Relaxed structures: NbV2Ga2

One point defect at a time was put into NbV2Ga2: Nb-on-V antisite; Ga vacancy; V-on-Nb antisite. The perfect cell has 30 atoms. Its lattice was held, and the atoms relaxed.

A neutral Nb-on-V antisite in NbV2Ga2 (P4/mbm), 30-atom cell, relaxed in r2SCAN:
{"group": "Amm2", "cell": {"a": 9.716, "b": 9.589, "c": 9.589}, "sites": [["Ga", "2b", 0.5, 0, 0.127], ["Ga", "2b", 0.5, 0, 0.8748], ["Ga", "4c", 0.163, 0, 0.1274], ["Ga", "4c", 0.1752, 0, 0.8778], ["Ga", "4e", 0.5, 0.1261, 0.4986], ["Ga", "8f", 0.1711, 0.1274, 0.4972], ["Nb", "2a", 0, 0, 0.6766], ["Nb", "4e", 0.5, 0.2497, 0.7495], ["Nb", "8f", 0.1685, 0.2499, 0.7493], ["V", "2a", 0, 0, 0.329], ["V", "4c", 0.3338, 0, 0.3229], ["V", "4c", 0.3356, 0, 0.674], ["V", "4d", 0, 0.1757, 0.9947], ["V", "8f", 0.335, 0.1742, 0.0042]]}

A neutral Nb-on-V antisite in NbV2Ga2 (P4/mbm), 30-atom cell, relaxed in PBEsol:
{"group": "Amm2", "cell": {"a": 9.623, "b": 9.546, "c": 9.546}, "sites": [["Ga", "2b", 0.5, 0, 0.1277], ["Ga", "2b", 0.5, 0, 0.8747], ["Ga", "4c", 0.1621, 0, 0.1277], ["Ga", "4c", 0.176, 0, 0.8773], ["Ga", "4e", 0.5, 0.1265, 0.4982], ["Ga", "8f", 0.1711, 0.1279, 0.4973], ["Nb", "2a", 0, 0, 0.6768], ["Nb", "4e", 0.5, 0.2495, 0.7493], ["Nb", "8f", 0.1684, 0.2498, 0.7493], ["V", "2a", 0, 0, 0.3299], ["V", "4c", 0.3335, 0, 0.3231], ["V", "4c", 0.336, 0, 0.6733], ["V", "4d", 0, 0.1753, 0.9929], ["V", "8f", 0.3349, 0.1737, 0.0052]]}

A neutral Ga vacancy in NbV2Ga2 (P4/mbm), 30-atom cell, relaxed in r2SCAN:
{"group": "Amm2", "cell": {"a": 9.716, "b": 9.589, "c": 9.589}, "sites": [["Ga", "2a", 0, 0, 0.1129], ["Ga", "4c", 0.3299, 0, 0.8743], ["Ga", "4c", 0.3362, 0, 0.1267], ["Ga", "4d", 0, 0.1265, 0.498], ["Ga", "8f", 0.3302, 0.1256, 0.5004], ["Nb", "4d", 0, 0.2423, 0.7525], ["Nb", "8f", 0.3319, 0.2496, 0.7499], ["V", "2b", 0.5, 0, 0.3288], ["V", "2b", 0.5, 0, 0.6759], ["V", "4c", 0.1605, 0, 0.6788], ["V", "4c", 0.1646, 0, 0.3215], ["V", "4e", 0.5, 0.1774, 0.9985], ["V", "8f", 0.1663, 0.1739, 0.0017]]}

A neutral Ga vacancy in NbV2Ga2 (P4/mbm), 30-atom cell, relaxed in PBEsol:
{"group": "Amm2", "cell": {"a": 9.623, "b": 9.546, "c": 9.546}, "sites": [["Ga", "2a", 0, 0, 0.1098], ["Ga", "4c", 0.3393, 0, 0.1275], ["Ga", "4c", 0.3471, 0, 0.8734], ["Ga", "4d", 0, 0.1283, 0.501], ["Ga", "8f", 0.3181, 0.1259, 0.503], ["Nb", "4d", 0, 0.2466, 0.7522], ["Nb", "8f", 0.333, 0.2496, 0.2515], ["V", "2b", 0.5, 0, 0.3395], ["V", "2b", 0.5, 0, 0.6606], ["V", "4c", 0.1557, 0, 0.6962], ["V", "4c", 0.1623, 0, 0.3167], ["V", "4e", 0.5, 0.1895, 0.0087], ["V", "8f", 0.1657, 0.1635, 0.9869]]}

A neutral V-on-Nb antisite in NbV2Ga2 (P4/mbm), 30-atom cell, relaxed in r2SCAN:
{"group": "P4/m", "cell": {"a": 6.78, "c": 9.716}, "sites": [["Ga", "4j", 0.1228, 0.3674, 0], ["Ga", "8l", 0.1266, 0.3739, 0.333], ["Nb", "1c", 0.5, 0.5, 0], ["Nb", "2g", 0, 0, 0.3305], ["Nb", "2h", 0.5, 0.5, 0.3335], ["V", "1a", 0, 0, 0], ["V", "4k", 0.1742, 0.6749, 0.5], ["V", "8l", 0.1742, 0.6749, 0.1662]]}

A neutral V-on-Nb antisite in NbV2Ga2 (P4/mbm), 30-atom cell, relaxed in PBEsol:
{"group": "P4/m", "cell": {"a": 6.75, "c": 9.623}, "sites": [["Ga", "4j", 0.1231, 0.3667, 0], ["Ga", "8l", 0.1269, 0.3733, 0.3331], ["Nb", "1c", 0.5, 0.5, 0], ["Nb", "2g", 0, 0, 0.3305], ["Nb", "2h", 0.5, 0.5, 0.3335], ["V", "1a", 0, 0, 0], ["V", "4k", 0.1737, 0.6746, 0.5], ["V", "8l", 0.1741, 0.6739, 0.1663]]}
